Relaxed structures: BaZnSe2

In BaZnSe2, a fraction x of the Se atoms was replaced by S. Every composition used one cell of 8 atoms with 4 of these sites, and the atoms and the lattice relaxed.

BaZnSe2 (P42/m), relaxed in PBEsol (VASP):
{"group": "P4_2/m", "cell": {"a": 7.19, "c": 5.284}, "sites": [["Ba", "2c", 0, 0.5, 0], ["Se", "4j", 0.1374, 0.7411, 0.5], ["Zn", "2e", 0, 0, 0.25]]}

BaZnSe2 (P42/m), relaxed in LDA (GPAW):
{"group": "P4_2/m", "cell": {"a": 7.112, "c": 5.226}, "sites": [["Ba", "2c", 0, 0.5, 0], ["Se", "4j", 0.1353, 0.7408, 0.5], ["Zn", "2e", 0, 0, 0.25]]}

BaZnSe2 (P42/m), relaxed in r2SCAN (GPAW):
{"group": "P4_2/m", "cell": {"a": 7.316, "c": 5.344}, "sites": [["Ba", "2c", 0, 0.5, 0], ["Se", "4j", 0.1356, 0.7463, 0.5], ["Zn", "2e", 0, 0, 0.25]]}

BaZnSe2 (P42/m), relaxed in optB88-vdW (SIESTA):
{"group": "P4_2/m", "cell": {"a": 7.292, "c": 5.312}, "sites": [["Ba", "2c", 0, 0.5, 0], ["Se", "4j", 0.1454, 0.738, 0.5], ["Zn", "2e", 0, 0, 0.25]]}

BaZnSeS (P2/m), relaxed in LDA (GPAW):
{"group": "P2/m", "cell": {"a": 6.902, "b": 5.158, "c": 7.012, "beta": 95.78}, "sites": [["Ba", "1c", 0, 0, 0.5], ["Ba", "1e", 0.5, 0.5, 0], ["S", "2m", 0.2461, 0, 0.8881], ["Se", "2n", 0.1545, 0.5, 0.2719], ["Zn", "2i", 0, 0.2491, 0]]}

BaZnSeS (P2/m), relaxed in r2SCAN (GPAW):
{"group": "P2/m", "cell": {"a": 7.097, "b": 5.275, "c": 7.212, "beta": 95.36}, "sites": [["Ba", "1c", 0, 0, 0.5], ["Ba", "1e", 0.5, 0.5, 0], ["S", "2m", 0.2405, 0, 0.8858], ["Se", "2n", 0.1528, 0.5, 0.2659], ["Zn", "2i", 0, 0.2487, 0]]}

BaZnSeS (P2/m), relaxed in HSE06 (VASP):
{"group": "P2/m", "cell": {"a": 7.09, "b": 5.291, "c": 7.198, "beta": 94.98}, "sites": [["Ba", "1c", 0, 0, 0.5], ["Ba", "1e", 0.5, 0.5, 0], ["S", "2m", 0.2415, 0, 0.8815], ["Se", "2n", 0.1542, 0.5, 0.266], ["Zn", "2i", 0, 0.2483, 0]]}

BaZnSeS (P2/m), relaxed in optB88-vdW (SIESTA):
{"group": "P2/m", "cell": {"a": 7.065, "b": 5.271, "c": 7.152, "beta": 96.76}, "sites": [["Ba", "1c", 0, 0, 0.5], ["Ba", "1e", 0.5, 0.5, 0], ["S", "2m", 0.2476, 0, 0.8844], ["Se", "2n", 0.1682, 0.5, 0.2789], ["Zn", "2i", 0, 0.2502, 0]]}

Ba2Zn2SeS3 (Pm), relaxed in HSE06 (VASP):
{"group": "Pm", "cell": {"a": 7.045, "b": 5.256, "c": 7.094, "beta": 92.66}, "sites": [["Ba", "1a", 0.0169, 0, 0.4937], ["Ba", "1b", 0.4981, 0.5, 0.0118], ["S", "1a", 0.2462, 0, 0.8802], ["S", "1a", 0.755, 0, 0.1301], ["S", "1b", 0.1373, 0.5, 0.2498], ["Se", "1b", 0.8498, 0.5, 0.733], ["Zn", "2c", 0.9983, 0.2493, 0.0007]]}

BaZnS2 (P42/m), relaxed in r2SCAN (GPAW):
{"group": "P4_2/m", "cell": {"a": 7.018, "c": 5.211}, "sites": [["Ba", "2c", 0, 0.5, 0], ["S", "4j", 0.1289, 0.7504, 0.5], ["Zn", "2e", 0, 0, 0.25]]}

BaZnS2 (P42/m), relaxed in HSE06 (VASP):
{"group": "P4_2/m", "cell": {"a": 7.004, "c": 5.221}, "sites": [["Ba", "2c", 0, 0.5, 0], ["S", "4j", 0.1324, 0.7496, 0.5], ["Zn", "2e", 0, 0, 0.25]]}

BaZnS2 (P42/m), relaxed in optB88-vdW (SIESTA):
{"group": "P4_2/m", "cell": {"a": 6.973, "c": 5.216}, "sites": [["Ba", "2c", 0, 0.5, 0], ["S", "4j", 0.1369, 0.7416, 0.5], ["Zn", "2e", 0, 0, 0.25]]}
